Relaxed structures from a DFT study of interstitial Ru in Ta3N5 (Cmcm)

They can include metastable forms and reference structures, such as a clean host or a free molecule. Learned potentials proposed many of the starting structures, and made any amorphous part.

A periodic cell (N50RuTa30), relaxed in HSE06:
81
Lattice="0 -10.2616 0 0 0 10.2984 -9.6807 -5.1308 0" pbc="T T T"
Ta -7.764 -11.622 0.629
Ta -3.905 -11.614 0.635
Ta -1.956 -6.552 0.605
Ta -5.831 -6.492 0.633
Ta -0.008 -1.354 0.634
N -1.962 -1.971 0.739
N -5.835 -12.235 0.762
N -7.768 -7.102 0.761
N -3.9 -7.107 0.764
N -0.021 -7.106 0.772
N -7.774 -9.772 1.228
N -3.897 -9.771 1.22
N -0.027 -9.769 1.222
N -1.973 -4.658 1.171
N -5.821 -4.642 1.229
Ta -1.975 -3.108 2.507
N -7.765 -12.683 2.589
Ta -3.922 -8.254 2.59
Ta -0.02 -8.251 2.599
Ta -7.799 -8.233 2.588
N -5.843 -7.552 2.585
N -1.965 -7.557 2.553
Ta -5.826 -3.099 2.589
N -3.895 -2.418 2.559
N -0.033 -2.421 2.55
N -7.779 -9.769 3.934
N -3.895 -9.779 3.912
N -0.019 -9.783 3.915
N -1.95 -4.681 3.88
N -5.833 -4.637 3.935
N -1.958 -2.145 4.289
N -5.798 -12.214 4.385
N -7.804 -7.091 4.388
N -3.898 -7.117 4.407
N -0.029 -7.12 4.408
Ta -7.723 -11.63 4.543
Ta -5.869 -6.495 4.543
Ta -1.958 -6.469 4.455
Ta -3.808 -11.612 4.578
Ta -0.101 -1.352 4.577
Ta -1.951 -3.746 5.736
Ta -9.674 -13.987 5.757
Ta -7.772 -8.876 5.755
Ta -3.929 -8.855 5.75
Ta -5.82 -3.742 5.761
N -7.733 -13.367 5.902
N -5.863 -8.241 5.909
N -3.879 -3.163 5.941
N -1.959 -8.581 5.989
N -0.027 -3.166 5.952
N -1.964 -5.672 6.304
N -7.74 -10.726 6.372
N -4.103 -10.714 6.412
N -9.5 -5.587 6.41
N -5.844 -5.592 6.37
Ru -1.963 -10.681 6.536
N -1.955 -2.412 7.618
N -5.855 -12.984 7.741
Ta -7.749 -12.251 7.719
N -7.731 -7.843 7.75
N -3.893 -7.798 7.716
N -0.012 -7.795 7.709
Ta -5.827 -7.12 7.722
Ta -1.943 -7.12 7.742
Ta -3.928 -12.26 7.762
Ta -9.651 -7.135 7.771
N -1.945 -5.606 9.047
N -7.752 -10.736 9.091
N -3.927 -10.729 9.105
N -9.666 -5.597 9.101
N -5.846 -5.606 9.091
N -7.77 -13.405 9.545
N -5.823 -8.277 9.546
N -1.952 -8.26 9.545
N -3.883 -3.174 9.505
N -0.033 -3.169 9.515
Ta -7.757 -8.887 9.683
Ta -3.912 -8.871 9.676
Ta -0.005 -8.878 9.687
Ta -5.843 -3.758 9.686
Ta -1.964 -3.772 9.719

A periodic cell (N50RuTa30, charge -1, net moment 1 μB), relaxed in HSE06:
81
Lattice="0 -10.2616 0 0 0 10.2984 -9.6807 -5.1308 0" pbc="T T T"
Ta -7.665 -11.617 0.613
Ta -3.954 -11.616 0.597
Ta -5.81 -6.569 0.605
Ta -1.909 -6.485 0.611
Ta -0.031 -1.349 0.606
N -5.809 -12.401 0.738
N -9.652 -12.227 0.753
N -7.787 -7.08 0.765
N -3.844 -7.066 0.763
N -1.966 -1.969 0.761
N -3.675 -9.77 1.242
N -0.017 -9.759 1.221
Ru -5.793 -9.442 1.193
N -5.819 -4.715 1.229
N -1.925 -4.63 1.222
N -7.929 -9.774 1.251
Ta -9.673 -13.348 2.55
Ta -1.966 -3.085 2.55
N -7.726 -12.689 2.569
Ta -7.801 -8.21 2.6
Ta -3.834 -8.212 2.597
N -5.818 -7.678 2.568
N -1.895 -7.51 2.578
Ta -5.821 -3.169 2.559
N -3.901 -2.426 2.575
N -0.051 -2.372 2.591
N -7.761 -9.766 3.947
N -3.85 -9.765 3.942
N -0.001 -9.759 3.929
N -5.811 -4.678 3.931
N -1.938 -4.629 3.927
N -5.814 -12.265 4.391
N -9.669 -12.22 4.386
N -7.76 -7.082 4.393
N -3.862 -7.079 4.384
N -1.957 -1.96 4.39
Ta -7.736 -11.629 4.534
Ta -3.884 -11.629 4.527
Ta -1.917 -6.472 4.532
Ta -0.022 -1.346 4.527
Ta -5.81 -6.503 4.564
Ta -7.749 -8.882 5.766
Ta -3.865 -8.889 5.764
Ta -0.001 -8.873 5.759
Ta -5.81 -3.743 5.767
Ta -1.935 -3.74 5.759
N -7.742 -13.412 5.906
N -9.68 -8.267 5.916
N -5.803 -8.291 5.915
N -1.931 -8.266 5.918
N -3.872 -3.149 5.901
N -7.712 -10.735 6.361
N -3.904 -10.736 6.359
N -5.807 -5.63 6.367
N -1.914 -5.591 6.368
N -0.021 -0.459 6.369
N -5.802 -12.999 7.696
N -9.669 -12.942 7.715
Ta -7.727 -12.273 7.729
Ta -3.86 -12.275 7.725
N -7.747 -7.815 7.736
N -3.859 -7.813 7.736
Ta -5.794 -7.136 7.731
Ta -1.907 -7.123 7.731
N -1.938 -2.685 7.71
Ta 0 -1.994 7.727
N -3.826 -10.746 9.039
N -7.792 -10.75 9.05
N -5.802 -5.653 9.075
N -1.918 -5.588 9.075
N -0.017 -0.458 9.075
N -7.734 -13.421 9.521
N -5.809 -8.358 9.543
N -1.912 -8.251 9.532
N -3.879 -3.153 9.521
N -0.021 -3.124 9.526
Ta -7.762 -8.899 9.662
Ta -3.862 -8.899 9.656
Ta 0.001 -8.863 9.691
Ta -5.813 -3.785 9.693
Ta -1.943 -3.734 9.694

A periodic cell (N50RuTa30, charge -2), relaxed in HSE06:
81
Lattice="0 -10.2616 0 0 0 10.2984 -9.6807 -5.1308 0" pbc="T T T"
Ta -7.774 -11.622 0.643
Ta -5.816 -6.535 0.616
Ta -1.952 -6.507 0.626
Ta -0.001 -1.38 0.624
N -5.828 -12.22 0.735
Ta -3.865 -11.634 0.65
N -7.757 -7.114 0.76
N -3.887 -7.111 0.765
N -0.029 -7.117 0.764
N -1.936 -1.984 0.765
N -7.749 -9.779 1.229
N -3.901 -9.78 1.228
N -0.023 -9.791 1.23
N -5.825 -4.658 1.17
N -1.936 -4.66 1.232
N -7.776 -12.711 2.545
N -5.825 -7.518 2.55
Ta -5.842 -3.112 2.5
N -3.876 -2.447 2.536
Ta -7.771 -8.248 2.609
Ta -3.9 -8.246 2.614
Ta -0.022 -8.244 2.595
N -1.954 -7.562 2.579
Ta -1.966 -3.114 2.593
N -0.016 -2.426 2.579
N -7.754 -9.769 3.911
N -3.888 -9.766 3.918
N -0.037 -9.788 3.936
N -1.933 -4.656 3.935
N -5.818 -4.625 3.912
N -5.817 -12.325 4.211
N -9.679 -12.243 4.39
N -7.76 -7.09 4.385
N -3.887 -7.089 4.382
N -1.971 -1.978 4.388
Ta -5.821 -6.457 4.539
Ta -1.92 -6.517 4.55
Ta -7.662 -11.614 4.593
Ta -3.971 -11.613 4.598
Ta -0.035 -1.387 4.552
Ta -5.815 -3.675 5.717
Ta -7.668 -8.898 5.758
Ta -3.963 -8.888 5.77
Ta -0.035 -8.887 5.759
Ta -1.921 -3.755 5.758
N -7.775 -13.444 5.937
N -9.671 -8.275 5.911
N -1.969 -8.277 5.901
N -5.818 -8.115 5.9
N -3.856 -3.17 5.939
N -7.945 -10.74 6.429
N -3.722 -10.733 6.43
N -1.917 -5.612 6.375
N -5.813 -5.526 6.375
N -0.039 -0.482 6.377
Ru -5.846 -10.987 6.543
N -5.811 -12.782 7.745
N -0.067 -7.879 7.738
N -7.735 -7.816 7.736
N -3.897 -7.812 7.726
Ta -9.67 -7.16 7.704
Ta -1.953 -7.154 7.705
Ta -5.807 -7.074 7.697
Ta -7.801 -12.304 7.774
N -1.892 -2.756 7.75
Ta -3.832 -2.035 7.786
N -7.794 -10.751 9.11
N -3.846 -10.747 9.109
N -5.813 -5.588 9.059
N -1.945 -5.624 9.085
N -0.023 -0.494 9.085
N -7.776 -13.456 9.54
N -9.67 -8.292 9.549
N -5.816 -8.262 9.541
N -1.968 -8.29 9.546
N -3.863 -3.184 9.557
Ta -7.752 -8.888 9.681
Ta -3.895 -8.891 9.694
Ta -0.044 -8.912 9.688
Ta -5.826 -3.764 9.682
Ta -1.926 -3.776 9.684

A periodic cell (N50RuTa30, charge +4), relaxed in HSE06:
81
Lattice="0 -10.2616 0 0 0 10.2984 -9.6807 -5.1308 0" pbc="T T T"
Ta -3.873 -11.653 0.606
Ta -7.741 -11.635 0.603
Ta -5.756 -6.556 0.591
Ta -1.931 -6.521 0.614
Ta -0.047 -1.426 0.59
N -9.67 -12.29 0.738
N -5.821 -12.287 0.736
N -3.854 -7.103 0.775
N -1.954 -1.966 0.776
N -7.742 -6.907 0.973
N -7.741 -9.748 1.146
N -3.859 -9.797 1.195
N -1.949 -4.663 1.195
N -9.327 -14.935 1.289
N -6.161 -4.672 1.282
Ta -9.651 -13.299 2.567
Ta -5.847 -13.306 2.567
N -7.748 -12.476 2.567
Ta -7.757 -8.333 2.566
Ta -3.866 -8.293 2.565
N -5.779 -7.659 2.567
N -1.902 -7.575 2.566
Ru -7.75 -5.37 2.57
Ta -1.961 -3.161 2.567
N -3.913 -2.478 2.567
N -0.029 -2.539 2.569
N -9.329 -14.936 3.844
N -6.159 -4.677 3.843
N -3.854 -9.796 3.94
N -1.941 -4.663 3.945
N -7.731 -9.75 3.993
N -7.745 -6.909 4.167
N -9.67 -12.292 4.393
N -5.82 -12.291 4.399
N -3.855 -7.102 4.356
N -1.956 -1.966 4.358
Ta -3.873 -11.65 4.529
Ta -7.742 -11.641 4.532
Ta -5.758 -6.556 4.541
Ta -1.934 -6.523 4.524
Ta -0.05 -1.424 4.542
Ta -9.668 -14.001 5.796
Ta -7.743 -8.943 5.826
Ta -3.867 -8.919 5.762
Ta -1.936 -3.787 5.765
Ta -5.816 -3.738 5.796
N -7.74 -13.369 5.921
N -1.929 -8.304 5.895
N -9.648 -8.233 5.858
N -5.829 -8.233 5.86
N -3.87 -3.178 5.899
N -5.704 -5.603 6.327
N -0.096 -0.473 6.328
N -3.912 -10.76 6.366
N -7.755 -10.733 6.405
N -1.899 -5.627 6.368
N -9.674 -13.041 7.717
N -5.802 -13.035 7.715
Ta -7.732 -12.299 7.715
Ta -3.829 -12.286 7.719
N -7.737 -7.781 7.719
N -3.882 -7.837 7.717
Ta -1.955 -7.151 7.717
Ta -5.78 -7.096 7.714
N -1.909 -2.702 7.718
Ta 0.001 -1.966 7.717
N -7.742 -10.737 9.03
N -3.905 -10.758 9.066
N -5.698 -5.603 9.103
N -1.892 -5.628 9.064
N -0.095 -0.473 9.105
N -7.74 -13.372 9.511
N -1.93 -8.305 9.541
N -3.869 -3.176 9.538
Ta -9.669 -14 9.64
Ta -7.743 -8.948 9.6
N -9.647 -8.233 9.577
N -5.833 -8.231 9.576
Ta -5.819 -3.742 9.641
Ta -3.866 -8.914 9.671
Ta -1.939 -3.788 9.668

A periodic cell (N50RuTa30, net moment 2 μB), relaxed in HSE06:
81
Lattice="0 -10.2616 0 0 0 10.2984 -9.6807 -5.1308 0" pbc="T T T"
Ta -7.749 -11.639 0.612
Ta -3.864 -11.644 0.6
Ta -5.811 -6.541 0.605
Ta -1.929 -6.492 0.615
Ta -0.011 -1.357 0.605
N -5.807 -12.253 0.748
N -7.771 -7.088 0.768
N -3.859 -7.083 0.762
N 0.001 -7.115 0.754
N -1.937 -1.989 0.761
N -7.959 -9.781 1.241
N -3.661 -9.785 1.234
N -0.011 -9.769 1.217
Ru -5.804 -9.53 1.207
N -5.816 -4.666 1.213
N -1.938 -4.64 1.219
N -5.816 -7.698 2.539
N -7.741 -12.69 2.567
Ta -7.804 -8.22 2.605
Ta -3.833 -8.223 2.598
Ta -0.003 -8.239 2.563
N -1.904 -7.52 2.578
Ta -5.821 -3.139 2.56
Ta -1.954 -3.107 2.568
N -3.886 -2.429 2.572
N -0.044 -2.386 2.593
N -7.754 -9.77 3.946
N -3.855 -9.769 3.941
N -0.005 -9.764 3.932
N -5.811 -4.662 3.924
N -1.927 -4.635 3.932
N -5.814 -12.256 4.386
N -9.674 -12.227 4.388
N -7.752 -7.083 4.381
N -3.871 -7.082 4.372
N -1.952 -1.966 4.393
Ta -7.745 -11.63 4.534
Ta -3.876 -11.631 4.527
Ta -1.921 -6.479 4.537
Ta -0.018 -1.349 4.531
Ta -5.809 -6.492 4.565
Ta -7.746 -8.885 5.768
Ta -3.867 -8.889 5.764
Ta -0.002 -8.876 5.764
Ta -5.81 -3.733 5.757
Ta -1.934 -3.742 5.765
N -7.741 -13.408 5.909
N -9.675 -8.269 5.916
N -5.803 -8.281 5.918
N -1.934 -8.269 5.918
N -3.872 -3.146 5.905
N -7.728 -10.734 6.365
N -3.892 -10.735 6.362
N -5.805 -5.62 6.361
N -1.928 -5.594 6.368
N -0.015 -0.463 6.37
N -5.803 -12.978 7.707
N -9.668 -12.943 7.717
Ta -7.727 -12.269 7.723
Ta -3.86 -12.27 7.717
N -7.741 -7.815 7.736
N -3.866 -7.815 7.738
Ta -9.679 -7.128 7.722
Ta -5.795 -7.128 7.722
Ta -1.911 -7.127 7.727
N -1.938 -2.682 7.712
N -7.751 -10.742 9.065
N -3.862 -10.742 9.057
N -5.807 -5.62 9.073
N -1.918 -5.599 9.076
N -0.005 -0.466 9.076
N -7.738 -13.407 9.534
N -1.918 -8.262 9.525
N -3.871 -3.145 9.531
N -0.017 -3.131 9.521
N -5.809 -8.321 9.554
Ta -7.768 -8.888 9.657
Ta -3.857 -8.89 9.651
Ta -0.005 -8.875 9.682
Ta -5.812 -3.765 9.681
Ta -1.935 -3.751 9.686

A periodic cell (N50RuTa30, charge +6, net moment 2 μB), relaxed in HSE06:
81
Lattice="0 -10.2616 0 0 0 10.2984 -9.6807 -5.1308 0" pbc="T T T"
Ru -5.774 -10.181 0.285
Ta -3.723 -11.891 0.634
Ta -9.622 -6.508 0.634
Ta -1.987 -6.512 0.639
N -5.817 -12.174 0.731
Ta -7.899 -11.853 0.684
N -7.726 -7.257 0.712
N -3.895 -7.29 0.698
Ta -5.813 -6.513 0.687
N -0.09 -7.109 0.772
N -1.85 -1.985 0.773
N -9.648 -14.923 1.205
N -1.991 -4.666 1.206
N -5.804 -4.629 1.197
N -7.382 -9.866 1.264
N -4.299 -9.828 1.292
N -3.865 -2.446 2.54
N -7.768 -12.732 2.554
Ta -0.06 -8.302 2.621
N -9.654 -7.595 2.584
N -1.969 -7.591 2.583
N -5.814 -7.455 2.594
Ta -1.891 -3.163 2.616
Ta -5.821 -3.146 2.621
Ta -7.747 -8.23 2.659
Ta -3.885 -8.205 2.669
N -7.776 -9.775 3.919
N -3.851 -9.77 3.901
N -0.011 -9.781 3.946
N -5.803 -4.627 3.938
N -1.923 -4.647 3.941
N -9.68 -12.242 4.375
N -5.813 -12.229 4.366
N -7.748 -7.105 4.382
N -3.875 -7.094 4.393
N -1.944 -1.981 4.37
Ta -7.757 -11.634 4.548
Ta -3.869 -11.637 4.534
Ta -5.814 -6.486 4.517
Ta -1.913 -6.492 4.543
Ta -0.02 -1.368 4.544
Ta -7.745 -8.874 5.749
Ta -3.867 -8.866 5.738
Ta -9.671 -14 5.767
Ta -5.811 -3.713 5.76
Ta -1.939 -3.731 5.763
N -7.731 -13.368 5.923
N -5.806 -8.26 5.9
N -1.927 -8.266 5.924
N -3.879 -3.099 5.919
N 0 -3.132 5.924
N -7.739 -10.717 6.377
N -3.873 -10.711 6.367
N -5.826 -5.581 6.37
N -1.896 -5.583 6.359
N -0.036 -0.46 6.365
Ta -5.817 -7.043 7.638
N -5.798 -12.971 7.746
N -9.621 -12.891 7.73
Ta -7.694 -12.215 7.706
Ta -3.891 -12.219 7.688
N -7.742 -7.796 7.728
N -3.868 -7.765 7.699
Ta -1.818 -7.082 7.665
N -1.98 -2.645 7.726
Ta -0.082 -1.966 7.674
N -5.812 -5.669 9.117
N -9.614 -5.642 9.091
N -1.974 -5.646 9.092
N -7.519 -10.707 9.205
N -4.035 -10.695 9.209
Ta -3.748 -8.739 9.398
Ta -7.854 -8.764 9.473
N -1.87 -8.328 9.489
N -0.055 -3.19 9.496
N -7.739 -13.374 9.588
N -5.801 -8.419 9.591
Ta -5.823 -3.805 9.643
N -3.87 -3.119 9.581
Ta -9.662 -14.078 9.657
Ta -1.942 -3.819 9.657

A periodic cell (N50RuTa30, charge +6), relaxed in DD-RSH-CAM:
81
Lattice="0 -10.2616 0 0 0 10.2984 -9.6807 -5.1308 0" pbc="T T T"
Ta -7.739 -11.651 0.602
Ta -3.875 -11.656 0.604
Ta -5.742 -6.579 0.589
Ta -1.928 -6.523 0.61
Ta -0.065 -1.442 0.586
N -9.666 -12.317 0.728
N -5.822 -12.315 0.727
N -3.848 -7.091 0.788
N -1.958 -1.956 0.786
N -7.74 -9.736 1.116
N -7.743 -6.807 1.1
N -3.853 -9.798 1.188
N -1.948 -4.666 1.186
N -9.253 -14.942 1.321
N -6.233 -4.681 1.31
Ta -9.659 -13.291 2.563
Ta -5.839 -13.304 2.562
N -7.747 -12.451 2.567
Ta -7.758 -8.401 2.566
Ta -3.857 -8.316 2.566
N -5.773 -7.691 2.568
N -1.892 -7.589 2.568
Ru -7.75 -5.337 2.575
Ta -1.96 -3.183 2.567
N -0.035 -2.57 2.57
N -3.922 -2.489 2.566
N -9.25 -14.948 3.797
N -6.233 -4.698 3.787
N -3.856 -9.797 3.948
N -7.725 -9.739 4.022
N -7.745 -6.808 4.038
N -1.933 -4.663 3.951
N -3.847 -7.083 4.342
N -1.961 -1.951 4.345
N -9.665 -12.328 4.403
N -5.824 -12.333 4.409
Ta -7.741 -11.661 4.531
Ta -3.879 -11.655 4.528
Ta -5.743 -6.576 4.537
Ta -1.927 -6.525 4.526
Ta -0.07 -1.442 4.544
Ta -9.67 -13.985 5.832
Ta -3.877 -8.923 5.765
N -9.623 -8.21 5.825
N -5.852 -8.214 5.833
Ta -1.927 -3.795 5.771
Ta -5.809 -3.72 5.844
N -7.74 -13.363 5.923
Ta -7.744 -8.973 5.871
N -1.942 -8.299 5.902
N -3.855 -3.178 5.903
N -5.696 -5.598 6.308
N -0.113 -0.465 6.312
N -7.763 -10.754 6.417
N -3.921 -10.76 6.364
N -1.891 -5.627 6.371
N -5.797 -13.048 7.715
Ta -7.737 -12.308 7.716
Ta -3.81 -12.277 7.723
N -0.001 -7.92 7.719
N -7.74 -7.78 7.717
N -3.91 -7.826 7.717
Ta -9.679 -7.062 7.716
Ta -5.787 -7.064 7.714
Ta -1.981 -7.146 7.719
N -1.884 -2.694 7.716
N -7.745 -10.755 9.021
N -3.913 -10.756 9.063
N -5.671 -5.596 9.12
N -1.886 -5.625 9.065
N -0.118 -0.464 9.121
N -7.74 -13.367 9.509
N -1.944 -8.302 9.537
N -3.857 -3.169 9.533
Ta -9.672 -13.986 9.62
Ta -7.742 -8.971 9.554
N -9.624 -8.211 9.606
N -5.857 -8.211 9.602
Ta -5.82 -3.732 9.622
Ta -3.874 -8.918 9.675
Ta -1.931 -3.789 9.669

A periodic cell (N50RuTa30, charge +5, net moment 1 μB), relaxed in DD-RSH-CAM:
81
Lattice="0 -10.2616 0 0 0 10.2984 -9.6807 -5.1308 0" pbc="T T T"
Ta -7.738 -11.642 0.608
Ta -3.867 -11.641 0.603
Ta -5.745 -6.546 0.595
Ta -1.931 -6.509 0.612
Ta -0.053 -1.412 0.596
N -9.668 -12.296 0.733
N -5.816 -12.294 0.732
N -3.849 -7.087 0.778
N -1.952 -1.948 0.781
N -7.737 -9.729 1.124
N -7.74 -6.807 1.071
N -3.857 -9.787 1.19
N -1.946 -4.653 1.189
N -9.304 -14.926 1.315
N -6.176 -4.666 1.308
Ta -9.674 -13.279 2.565
Ta -5.819 -13.287 2.566
N -7.746 -12.47 2.567
Ta -7.757 -8.364 2.566
Ta -3.871 -8.296 2.567
N -5.773 -7.674 2.568
N -1.904 -7.562 2.567
Ru -7.741 -5.295 2.573
Ta -1.948 -3.164 2.566
N -0.029 -2.556 2.569
N -3.904 -2.463 2.566
N -9.302 -14.929 3.817
N -6.173 -4.672 3.815
N -3.85 -9.786 3.945
N -1.937 -4.653 3.948
N -7.724 -9.73 4.013
N -7.742 -6.812 4.074
N -9.669 -12.302 4.398
N -5.817 -12.3 4.402
N -3.849 -7.085 4.353
N -1.955 -1.951 4.354
Ta -7.739 -11.646 4.526
Ta -3.868 -11.639 4.531
Ta -5.747 -6.548 4.536
Ta -1.933 -6.511 4.526
Ta -0.057 -1.413 4.536
Ta -9.67 -13.983 5.816
Ta -3.875 -8.908 5.761
N -9.625 -8.206 5.835
N -5.848 -8.207 5.843
Ta -1.924 -3.779 5.765
Ta -5.808 -3.72 5.815
N -7.737 -13.356 5.917
Ta -7.742 -8.961 5.861
N -1.938 -8.291 5.901
N -3.856 -3.165 5.904
N -5.699 -5.587 6.319
N -0.101 -0.456 6.319
N -7.76 -10.745 6.413
N -3.917 -10.747 6.367
N -1.892 -5.615 6.371
N -9.677 -13.039 7.718
N -5.796 -13.035 7.716
Ta -7.731 -12.302 7.716
Ta -3.814 -12.269 7.72
N -7.738 -7.775 7.718
N -3.9 -7.816 7.717
Ta -9.673 -7.064 7.717
Ta -5.787 -7.066 7.714
Ta -1.971 -7.137 7.717
N -1.889 -2.683 7.717
N -7.74 -10.747 9.024
N -3.907 -10.744 9.064
N -5.692 -5.586 9.111
N -1.885 -5.614 9.064
N -0.097 -0.456 9.112
N -7.738 -13.359 9.516
N -1.939 -8.293 9.536
N -3.856 -3.162 9.533
Ta -9.673 -13.982 9.622
Ta -7.74 -8.96 9.564
N -9.624 -8.206 9.599
N -5.852 -8.205 9.594
Ta -5.812 -3.723 9.622
Ta -3.874 -8.903 9.675
Ta -1.925 -3.776 9.668

A periodic cell (N50RuTa30, charge +4), relaxed in DD-RSH-CAM:
81
Lattice="0 -10.2616 0 0 0 10.2984 -9.6807 -5.1308 0" pbc="T T T"
Ta -7.739 -11.643 0.606
Ta -3.858 -11.639 0.601
Ta -5.758 -6.523 0.616
Ta -1.941 -6.507 0.61
Ta -0.037 -1.392 0.622
N -9.675 -12.283 0.736
N -5.813 -12.281 0.735
N -3.858 -7.097 0.772
N -1.945 -1.953 0.779
N -7.738 -6.831 1.049
N -7.738 -9.738 1.131
N -3.854 -9.789 1.193
N -1.956 -4.654 1.19
N -9.361 -14.917 1.305
N -6.122 -4.656 1.296
Ta -5.808 -13.28 2.566
N -7.748 -12.495 2.567
Ta -7.756 -8.345 2.565
Ta -3.883 -8.294 2.567
Ta -0.012 -8.14 2.566
N -5.773 -7.698 2.569
N -1.915 -7.544 2.566
Ru -7.743 -5.267 2.572
Ta -1.944 -3.158 2.566
N -0.03 -2.581 2.568
N -3.898 -2.451 2.566
N -9.354 -14.917 3.832
N -6.115 -4.66 3.834
N -3.843 -9.79 3.943
N -1.951 -4.655 3.948
N -7.726 -9.74 4.007
N -7.741 -6.839 4.098
N -9.676 -12.286 4.394
N -5.813 -12.283 4.397
N -3.858 -7.096 4.36
N -1.948 -1.958 4.356
Ta -7.74 -11.646 4.529
Ta -3.859 -11.638 4.533
Ta -5.762 -6.527 4.515
Ta -1.944 -6.51 4.528
Ta -0.04 -1.395 4.513
Ta -9.674 -13.993 5.803
Ta -7.743 -8.955 5.847
Ta -3.877 -8.9 5.759
N -9.629 -8.212 5.841
Ta -1.921 -3.772 5.762
Ta -5.804 -3.732 5.798
N -7.736 -13.367 5.915
N -1.936 -8.292 5.902
N -5.844 -8.215 5.851
N -3.857 -3.166 5.906
N -5.713 -5.595 6.323
N -0.087 -0.464 6.32
N -7.759 -10.743 6.41
N -3.917 -10.745 6.367
N -1.888 -5.611 6.372
N -9.674 -13.04 7.717
N -5.795 -13.033 7.716
Ta -7.726 -12.306 7.715
Ta -3.818 -12.27 7.718
N -7.736 -7.781 7.718
N -3.891 -7.817 7.717
Ta -9.669 -7.076 7.718
Ta -5.787 -7.08 7.714
Ta -1.96 -7.136 7.715
N -1.893 -2.681 7.718
N -7.739 -10.746 9.026
N -3.905 -10.743 9.063
N -5.71 -5.594 9.108
N -1.882 -5.611 9.062
N -0.075 -0.464 9.111
N -7.738 -13.368 9.518
N -1.937 -8.293 9.533
N -3.856 -3.164 9.531
Ta -9.676 -13.99 9.63
Ta -7.74 -8.956 9.576
N -9.628 -8.213 9.593
N -5.848 -8.212 9.587
Ta -5.806 -3.73 9.629
Ta -3.878 -8.897 9.676
Ta -1.92 -3.771 9.668

A periodic cell (N50RuTa30, charge +3, net moment 1 μB), relaxed in DD-RSH-CAM:
81
Lattice="0 -10.2616 0 0 0 10.2984 -9.6807 -5.1308 0" pbc="T T T"
Ta -7.737 -11.626 0.605
Ta -3.862 -11.64 0.606
Ta -5.77 -6.521 0.616
Ta -1.937 -6.509 0.615
Ta -0.025 -1.391 0.62
N -9.671 -12.269 0.739
N -5.816 -12.266 0.736
N -3.858 -7.099 0.772
N -1.945 -1.957 0.778
N -7.738 -6.894 0.982
N -7.738 -9.739 1.143
N -3.848 -9.789 1.196
N -1.96 -4.654 1.193
N -9.389 -14.913 1.279
N -6.096 -4.651 1.272
Ta -9.66 -13.281 2.568
Ta -5.84 -13.291 2.566
N -7.747 -12.468 2.567
Ta -7.754 -8.315 2.565
Ta -3.873 -8.287 2.566
N -5.768 -7.692 2.568
N -1.902 -7.548 2.567
Ru -7.75 -5.301 2.568
Ta -1.952 -3.152 2.566
N -0.034 -2.575 2.567
N -3.91 -2.456 2.566
N -9.379 -14.912 3.858
N -3.839 -9.789 3.94
N -6.092 -4.654 3.859
N -1.956 -4.655 3.945
N -7.728 -9.743 3.993
N -7.741 -6.906 4.165
N -9.673 -12.27 4.393
N -5.816 -12.268 4.397
N -3.859 -7.099 4.361
N -1.947 -1.96 4.357
Ta -7.74 -11.629 4.533
Ta -3.863 -11.64 4.529
Ta -5.773 -6.523 4.516
Ta -1.941 -6.51 4.524
Ta -0.026 -1.394 4.515
Ta -9.673 -13.996 5.792
Ta -7.742 -8.937 5.824
Ta -3.874 -8.9 5.758
Ta -1.925 -3.771 5.761
Ta -5.807 -3.734 5.788
N -7.736 -13.365 5.919
N -1.929 -8.29 5.899
N -9.645 -8.228 5.862
N -5.828 -8.23 5.869
N -3.864 -3.164 5.903
N -5.722 -5.597 6.328
N -0.078 -0.467 6.325
N -7.754 -10.727 6.407
N -3.91 -10.745 6.365
N -1.894 -5.612 6.37
N -9.672 -13.024 7.716
N -5.798 -13.016 7.717
Ta -7.726 -12.294 7.715
Ta -3.829 -12.269 7.718
N -7.735 -7.776 7.718
N -3.877 -7.821 7.718
Ta -9.673 -7.091 7.719
Ta -5.782 -7.093 7.714
Ta -1.948 -7.135 7.716
N -1.908 -2.684 7.719
N -7.739 -10.731 9.028
N -3.901 -10.744 9.066
N -5.719 -5.596 9.102
N -1.889 -5.612 9.064
N -0.069 -0.467 9.106
N -7.738 -13.366 9.515
N -1.931 -8.291 9.536
N -3.862 -3.163 9.535
Ta -9.674 -13.993 9.64
Ta -7.741 -8.941 9.598
N -9.643 -8.229 9.573
N -5.832 -8.227 9.57
Ta -5.809 -3.733 9.64
Ta -3.875 -8.897 9.674
Ta -1.926 -3.771 9.669
